Relaxed structures: Ni2Cu3

A uniaxial stress strained Ni2Cu3 along [0001]. Positive strain is tensile. Indices refer to the conventional cell of the ordered crystal (R-3m). On the cubic axes of the simpler crystal in which Ni and Cu aren't told apart, [0001] is of the type <111>. The atoms and the rest of the lattice relaxed, so that the only stress is the imposed one.

Ni2Cu3 (R-3m), spin-polarized, relaxed in PBEsol:
{"group": "R-3m", "cell": {"a": 2.481, "c": 30.544}, "sites": [["Cu", "3a", 0, 0, 0], ["Cu", "6c", 0, 0, 0.2006], ["Ni", "6c", 0, 0, 0.3998]]}

Ni2Cu3 (R-3m), +1% uniaxial strain along [0001], spin-polarized, relaxed in PBEsol:
{"group": "R-3m", "cell": {"a": 2.475, "c": 30.849}, "sites": [["Cu", "3a", 0, 0, 0], ["Cu", "6c", 0, 0, 0.2007], ["Ni", "6c", 0, 0, 0.3997]]}

Ni2Cu3 (R-3m), +2% uniaxial strain along [0001], spin-polarized, relaxed in PBEsol:
{"group": "R-3m", "cell": {"a": 2.47, "c": 31.154}, "sites": [["Cu", "3a", 0, 0, 0], ["Cu", "6c", 0, 0, 0.2007], ["Ni", "6c", 0, 0, 0.3997]]}

Ni2Cu3 (R-3m), +3% uniaxial strain along [0001], spin-polarized, relaxed in PBEsol:
{"group": "R-3m", "cell": {"a": 2.464, "c": 31.46}, "sites": [["Cu", "3a", 0, 0, 0], ["Cu", "6c", 0, 0, 0.2008], ["Ni", "6c", 0, 0, 0.3997]]}

Ni2Cu3 (R-3m), +3% uniaxial strain along [0001], other dimensions held, spin-polarized, relaxed in PBEsol:
{"group": "R-3m", "cell": {"a": 2.481, "c": 31.46}, "sites": [["Cu", "3a", 0, 0, 0], ["Cu", "6c", 0, 0, 0.2008], ["Ni", "6c", 0, 0, 0.3997]]}
